Relaxed structures: RuPt4NiGe4

One point defect at a time was put into RuPt4NiGe4: Ge vacancy (next to 1 Ni and 6 Pt); Pt vacancy (site 2 of 2); C interstitial. The perfect cell has 30 atoms. Its lattice was held, and the atoms relaxed.

RuPt4NiGe4 (Amm2), relaxed in PBEsol:
{"group": "Amm2", "cell": {"a": 7.393, "b": 3.366, "c": 12.235}, "sites": [["Ge", "2a", 0, 0, 0.764], ["Ge", "2b", 0.5, 0, 0.2356], ["Ge", "4c", 0.246, 0, 0.5], ["Ni", "2a", 0, 0, 0.9661], ["Pt", "4c", 0.1848, 0, 0.1557], ["Pt", "4c", 0.3083, 0, 0.844], ["Ru", "2b", 0.5, 0, 0.0349]]}

RuPt4NiGe4 (Amm2), relaxed in r2SCAN+rVV10:
{"group": "Amm2", "cell": {"a": 7.388, "b": 3.375, "c": 12.251}, "sites": [["Ge", "2a", 0, 0, 0.7634], ["Ge", "2b", 0.5, 0, 0.2361], ["Ge", "4c", 0.246, 0, 0.4998], ["Ni", "2a", 0, 0, 0.9664], ["Pt", "4c", 0.1848, 0, 0.1556], ["Pt", "4c", 0.3079, 0, 0.8442], ["Ru", "2b", 0.5, 0, 0.0351]]}

A neutral Ge vacancy (next to 1 Ni and 6 Pt) in RuPt4NiGe4 (Amm2), 30-atom cell, relaxed in r2SCAN:
{"group": "Amm2", "cell": {"a": 7.399, "b": 10.202, "c": 12.28}, "sites": [["Ge", "2b", 0.5, 0, 0.761], ["Ge", "4c", 0.243, 0, 0.5075], ["Ge", "4d", 0, 0.1793, 0.741], ["Ge", "4e", 0.5, 0.1558, 0.2631], ["Ge", "8f", 0.249, 0.1687, 0.997], ["Ni", "2a", 0, 0, 0.0265], ["Ni", "4d", 0, 0.1702, 0.5355], ["Pt", "4c", 0.1837, 0, 0.8427], ["Pt", "4c", 0.292, 0, 0.1521], ["Pt", "8f", 0.1823, 0.1556, 0.3454], ["Pt", "8f", 0.3072, 0.173, 0.6574], ["Ru", "2b", 0.5, 0, 0.9636], ["Ru", "4e", 0.5, 0.1579, 0.4651]]}

A neutral Ge vacancy (next to 1 Ni and 6 Pt) in RuPt4NiGe4 (Amm2), 30-atom cell, relaxed in PBEsol:
{"group": "Amm2", "cell": {"a": 7.393, "b": 10.099, "c": 12.235}, "sites": [["Ge", "2b", 0.5, 0, 0.7589], ["Ge", "4c", 0.242, 0, 0.5136], ["Ge", "4d", 0, 0.1828, 0.7417], ["Ge", "4e", 0.5, 0.1526, 0.2652], ["Ge", "8f", 0.2482, 0.1694, 0.9931], ["Ni", "2a", 0, 0, 0.0258], ["Ni", "4d", 0, 0.172, 0.5373], ["Pt", "4c", 0.1839, 0, 0.8402], ["Pt", "4c", 0.2922, 0, 0.15], ["Pt", "8f", 0.1815, 0.1485, 0.3454], ["Pt", "8f", 0.3076, 0.1781, 0.6588], ["Ru", "2b", 0.5, 0, 0.9618], ["Ru", "4e", 0.5, 0.1568, 0.4664]]}

A neutral Ge vacancy (next to 1 Ni and 6 Pt) in RuPt4NiGe4 (Amm2), 30-atom cell, relaxed in r2SCAN+rVV10:
{"group": "Amm2", "cell": {"a": 7.388, "b": 10.125, "c": 12.251}, "sites": [["Ge", "2b", 0.5, 0, 0.7606], ["Ge", "4c", 0.2423, 0, 0.5098], ["Ge", "4d", 0, 0.1807, 0.741], ["Ge", "4e", 0.5, 0.1546, 0.2638], ["Ge", "8f", 0.2483, 0.169, 0.9957], ["Ni", "2a", 0, 0, 0.0261], ["Ni", "4d", 0, 0.171, 0.5362], ["Pt", "4c", 0.1837, 0, 0.8418], ["Pt", "4c", 0.291, 0, 0.1514], ["Pt", "8f", 0.182, 0.1527, 0.3452], ["Pt", "8f", 0.3073, 0.1746, 0.658], ["Ru", "2b", 0.5, 0, 0.9632], ["Ru", "4e", 0.5, 0.1576, 0.4655]]}

A neutral Pt vacancy (site 2 of 2) in RuPt4NiGe4 (Amm2), 30-atom cell, relaxed in r2SCAN:
29
Lattice="7.3989 0 0 0 -5.1011 6.1398 0 -5.1011 -6.1398" pbc="T T T"
Ni 0.017 -5.101 -5.763
Pt 2.292 -5.101 -4.175
Ge 7.256 -5.101 -3.38
Ge 3.697 -6.716 -2.927
Ge 3.697 -3.486 -2.927
Pt 1.337 -6.741 -1.892
Pt 6.006 -6.733 -1.935
Pt 1.337 -3.462 -1.892
Pt 6.006 -3.469 -1.935
Ru 3.688 -6.778 -0.435
Ru 3.688 -3.425 -0.435
Ge 1.864 -8.529 -0.008
Ge 5.568 -8.527 0.033
Ge 5.584 -5.101 0.049
Ge 1.864 -1.674 -0.008
Ge 5.568 -1.675 0.033
Ge 1.805 -5.101 0.057
Ni -0.001 -6.868 0.42
Ni -0.001 -3.335 0.42
Pt 5.132 -6.863 1.917
Pt 2.277 -6.835 1.925
Pt 2.277 -3.367 1.925
Pt 5.132 -3.34 1.917
Ge 0.005 -6.838 2.942
Ge 0.005 -3.365 2.942
Ge 3.714 -5.101 3.221
Pt 1.403 -5.101 4.229
Pt 6.069 -5.101 4.204
Ru 3.782 -5.101 5.7

A neutral Pt vacancy (site 2 of 2) in RuPt4NiGe4 (Amm2), 30-atom cell, relaxed in PBEsol:
29
Lattice="7.3927 0 0 0 -5.0495 6.1174 0 -5.0495 -6.1174" pbc="T T T"
Ni 0.025 -5.049 -5.766
Pt 2.277 -5.049 -4.176
Ge 7.231 -5.049 -3.408
Ge 3.705 -6.625 -2.906
Ge 3.705 -3.474 -2.906
Pt 6.005 -6.658 -1.923
Pt 1.34 -6.642 -1.886
Pt 1.34 -3.457 -1.886
Pt 6.005 -3.441 -1.923
Ru 3.692 -6.689 -0.424
Ru 3.692 -3.41 -0.424
Ge 5.556 -8.455 0.042
Ge 1.862 -8.431 -0.034
Ge 1.862 -1.668 -0.034
Ge 5.556 -1.644 0.042
Ge 1.793 -5.049 0.092
Ge 5.61 -5.049 0.067
Ni 0.001 -6.82 0.432
Ni 0.001 -3.279 0.432
Pt 2.281 -6.791 1.927
Pt 5.125 -6.795 1.921
Pt 2.281 -3.308 1.927
Pt 5.125 -3.304 1.921
Ge 0.007 -6.781 2.925
Ge 0.007 -3.318 2.925
Ge 3.706 -5.049 3.206
Pt 1.393 -5.049 4.189
Pt 6.053 -5.049 4.185
Ru 3.758 -5.049 5.671

A neutral Pt vacancy (site 2 of 2) in RuPt4NiGe4 (Amm2), 30-atom cell, relaxed in r2SCAN+rVV10:
29
Lattice="7.3876 0 0 0 -5.0626 6.1257 0 -5.0626 -6.1257" pbc="T T T"
Ni 0.022 -5.063 -5.756
Pt 2.284 -5.063 -4.169
Ge 7.236 -5.063 -3.388
Ge 3.697 -6.657 -2.918
Ge 3.697 -3.468 -2.918
Pt 1.337 -6.681 -1.89
Pt 5.998 -6.681 -1.932
Pt 1.337 -3.444 -1.89
Pt 5.998 -3.445 -1.932
Ru 3.686 -6.719 -0.432
Ru 3.686 -3.407 -0.432
Ge 1.857 -8.459 -0.015
Ge 5.559 -8.473 0.044
Ge 1.857 -1.666 -0.015
Ge 5.559 -1.652 0.044
Ge 1.794 -5.063 0.066
Ge 5.59 -5.063 0.053
Ni -0.001 -6.821 0.422
Ni -0.001 -3.304 0.422
Pt 2.275 -6.789 1.923
Pt 5.123 -6.809 1.916
Pt 2.275 -3.337 1.923
Pt 5.123 -3.317 1.916
Ge 0.006 -6.789 2.93
Ge 0.006 -3.336 2.93
Ge 3.706 -5.063 3.217
Pt 1.397 -5.063 4.212
Pt 6.057 -5.063 4.194
Ru 3.769 -5.063 5.687

A neutral C interstitial in RuPt4NiGe4 (Amm2), 30-atom cell, relaxed in r2SCAN:
{"group": "Amm2", "cell": {"a": 7.399, "b": 10.202, "c": 12.28}, "sites": [["C", "2b", 0.5, 0, 0.1317], ["Ge", "2a", 0, 0, 0.9096], ["Ge", "2b", 0.5, 0, 0.4334], ["Ge", "4c", 0.1998, 0, 0.1758], ["Ge", "4d", 0, 0.1694, 0.4087], ["Ge", "4e", 0.5, 0.1708, 0.9293], ["Ge", "8f", 0.2449, 0.1597, 0.6705], ["Ni", "2a", 0, 0, 0.7053], ["Ni", "4d", 0, 0.1927, 0.2066], ["Pt", "4c", 0.1853, 0, 0.5114], ["Pt", "4c", 0.3077, 0, 0.8308], ["Pt", "8f", 0.1854, 0.1673, 0.016], ["Pt", "8f", 0.3051, 0.1656, 0.325], ["Ru", "2b", 0.5, 0, 0.6366], ["Ru", "4e", 0.5, 0.177, 0.1334]]}

A neutral C interstitial in RuPt4NiGe4 (Amm2), 30-atom cell, relaxed in PBEsol:
{"group": "Amm2", "cell": {"a": 7.393, "b": 10.099, "c": 12.235}, "sites": [["C", "2b", 0.5, 0, 0.1315], ["Ge", "2a", 0, 0, 0.9087], ["Ge", "2b", 0.5, 0, 0.4342], ["Ge", "4c", 0.1987, 0, 0.1753], ["Ge", "4d", 0, 0.1695, 0.4073], ["Ge", "4e", 0.5, 0.1714, 0.9302], ["Ge", "8f", 0.2444, 0.1594, 0.6706], ["Ni", "2a", 0, 0, 0.706], ["Ni", "4d", 0, 0.1936, 0.207], ["Pt", "4c", 0.1853, 0, 0.5109], ["Pt", "4c", 0.3083, 0, 0.8315], ["Pt", "8f", 0.1856, 0.1676, 0.0158], ["Pt", "8f", 0.3056, 0.1652, 0.3249], ["Ru", "2b", 0.5, 0, 0.6368], ["Ru", "4e", 0.5, 0.1789, 0.1337]]}

A neutral C interstitial in RuPt4NiGe4 (Amm2), 30-atom cell, relaxed in r2SCAN+rVV10:
{"group": "Amm2", "cell": {"a": 7.388, "b": 10.125, "c": 12.251}, "sites": [["C", "2b", 0.5, 0, 0.1316], ["Ge", "2a", 0, 0, 0.9092], ["Ge", "2b", 0.5, 0, 0.4338], ["Ge", "4c", 0.1992, 0, 0.1756], ["Ge", "4d", 0, 0.1694, 0.408], ["Ge", "4e", 0.5, 0.1712, 0.9297], ["Ge", "8f", 0.2444, 0.1595, 0.6706], ["Ni", "2a", 0, 0, 0.7057], ["Ni", "4d", 0, 0.193, 0.2068], ["Pt", "4c", 0.1853, 0, 0.5112], ["Pt", "4c", 0.308, 0, 0.8312], ["Pt", "8f", 0.1856, 0.1674, 0.0159], ["Pt", "8f", 0.3051, 0.1653, 0.3249], ["Ru", "2b", 0.5, 0, 0.6367], ["Ru", "4e", 0.5, 0.1783, 0.1334]]}
